Relaxed structures: MgH2O2

In a sheet of MgH2O2, every Mg atom was replaced by Ca, Zn or Cd. Each began in the structure of MgH2O2, and the atoms and the in-plane lattice relaxed within its symmetry.

A sheet of MgH2O2, relaxed in PBEsol+U (VASP):
5
Lattice="3.1377 0 0 -1.5688 2.7173 0 0 0 17.0322" pbc="T T F"
H 1.569 0.906 6.518
O 1.569 0.906 7.486
Mg 0 0 8.516
O 0 1.812 9.546
H 0 1.812 10.514

A sheet of MgH2O2, relaxed in PBEsol+D3(BJ) (SIESTA):
5
Lattice="3.1403 0 0 -1.5702 2.7196 0 0 0 17.0322" pbc="T T F"
H 1.57 0.907 6.509
O 1.57 0.907 7.485
Mg 0 0 8.516
O 0 1.813 9.547
H 0 1.813 10.523

A sheet of CaH2O2, relaxed in PBEsol (GPAW):
5
Lattice="3.5817 0 0 -1.7909 3.1019 0 0 0 17.4179" pbc="T T F"
H 1.791 1.034 6.614
O 1.791 1.034 7.584
Ca 0 0 8.709
O 0 2.068 9.834
H 0 2.068 10.804

A sheet of CaH2O2, relaxed in PBEsol+U (VASP):
5
Lattice="3.5762 0 0 -1.7881 3.0971 0 0 0 17.4179" pbc="T T F"
H 1.788 1.032 6.609
O 1.788 1.032 7.579
Ca 0 0 8.709
O 0 2.065 9.839
H 0 2.065 10.809

A sheet of CaH2O2, relaxed in PBEsol+D3(BJ) (SIESTA):
5
Lattice="3.5625 0 0 -1.7812 3.0852 0 0 0 17.4179" pbc="T T F"
H 1.781 1.028 6.606
O 1.781 1.028 7.587
Ca 0 0 8.709
O 0 2.057 9.831
H 0 2.057 10.812

A sheet of ZnH2O2, relaxed in PBEsol+U (VASP):
5
Lattice="3.1125 0 0 -1.5562 2.6955 0 0 0 17.0374" pbc="T T F"
H 1.556 0.898 6.536
O 1.556 0.898 7.507
Zn 0 0 8.519
O 0 1.797 9.531
H 0 1.797 10.501

A sheet of ZnH2O2, relaxed in PBEsol+D3(BJ) (SIESTA):
5
Lattice="3.1675 0 0 -1.5837 2.7431 0 0 0 17.0374" pbc="T T F"
H 1.584 0.914 6.512
O 1.584 0.914 7.493
Zn 0 0 8.519
O 0 1.829 9.545
H 0 1.829 10.526

A sheet of CdH2O2, relaxed in PBEsol (GPAW):
5
Lattice="3.5075 0 0 -1.7537 3.0376 0 0 0 17.3448" pbc="T T F"
H 1.754 1.013 6.617
O 1.754 1.013 7.589
Cd 0 0 8.672
O 0 2.025 9.756
H 0 2.025 10.728

A sheet of CdH2O2, relaxed in PBEsol+U (VASP):
5
Lattice="3.5166 0 0 -1.7583 3.0455 0 0 0 17.3448" pbc="T T F"
H 1.758 1.015 6.609
O 1.758 1.015 7.582
Cd 0 0 8.672
O 0 2.03 9.763
H 0 2.03 10.736

A sheet of CdH2O2, relaxed in PBEsol+D3(BJ) (SIESTA):
5
Lattice="3.5049 0 0 -1.7525 3.0354 0 0 0 17.3448" pbc="T T F"
H 1.752 1.012 6.598
O 1.752 1.012 7.581
Cd 0 0 8.672
O 0 2.024 9.763
H 0 2.024 10.746
